Triclinic N2IBrCl2 from first principles

This crystal was built from NBrCl (P1) by replacing 50% of the Br by I in an ordered pattern.

Method
r2SCAN+D3(BJ): meta-GGA DFT (our DFT code), gave the structure
HSE06+D3(BJ): hybrid DFT (our DFT code), relaxed for itself

Computing times, on virtual CPUs of a shared Intel Xeon server
Method | k-points | One run
r2SCAN+D3(BJ) (our DFT code) | 4×5×4 | 4 min on 1 CPU
r2SCAN+D3(BJ) (VASP) | 4×5×4 | not given
r2SCAN+D4 (our DFT code) | 4×5×4 | 3.8 min on 2 CPUs
TASK (VASP) | 4×5×4 | not given
DD-RSH-CAM (our DFT code) | 3×3×3 | 2.7 min on 2 CPUs
HSE06+D3(BJ) (our DFT code) | 2×2×2 | 97 s on 1 CPU
One run is the wall time to compute the 12-atom cell from scratch, at fixed geometry with those k-points, plus any analysis of its bands, orbitals and charges, which differs between methods. One run of DD-RSH-CAM (our DFT code) leaves out the run for its permittivity. Semilocal runs correct the energies, forces and stresses of HSE06+D3(BJ) (our DFT code) for a coarse k-mesh, and a single run's time leaves them out.

Spin-orbit coupling is left out of the properties listed below, though the crystal holds I. The formation energy's elemental references include the Br2 molecule and the I2 molecule. HSE06+D3(BJ) (our DFT code): In tests on layered crystals, this functional made a layer's own lattice about 1% too small, and put the layers about 3% too close. The HSE06+D3(BJ) k-mesh is coarse, which can put its gap about 0.05 eV off.

Properties
Method | Band gap (eV) | Formation energy (eV/atom) | Volume per atom (Å³) | Bulk modulus (GPa)
r2SCAN+D3(BJ) | 1.71 | −0.222 | 29.56 | n/a
HSE06+D3(BJ) | 2.70 | −0.215 | 29.47 | 6

In r2SCAN+D3(BJ) the gap is nearly direct in this ordered cell; the conduction edge is mainly Br p, Cl p and I p. The hybrid DD-RSH-CAM in our DFT code disagrees on the band gap, giving 3.80 eV. The machine-learned potential PET-OMat-S+D3(BJ) disagrees on the formation energy, giving −0.377 eV/atom. Local-orbital vdW-DF-cx in the program SIESTA has no result, as its relaxation didn't settle in 14 steps.

Stability
At 0 K, r2SCAN+D3(BJ) finds no imaginary vibration at the zone centre, though HSE06+D3(BJ) finds it unstable, with imaginary vibration at the zone centre (down to 51i cm⁻¹).

Structure
{"space_group": "P-1 (No. 2)", "abc_angstrom": [7.719, 7.757, 7.774], "angles": [63.63, 68.04, 60.19], "sites": [["N", "2i", 0.0611, 0.4263, 0.03], ["N", "2i", 0.9418, 0.0779, 0.4728], ["Cl", "2i", 0.3531, 0.8137, 0.0861], ["Cl", "2i", 0.333, 0.3463, 0.5726], ["I", "1a", 0, 0, 0], ["Br", "1g", 0, 0.5, 0.5], ["Br", "1e", 0.5, 0.5, 0], ["I", "1f", 0.5, 0, 0.5]]}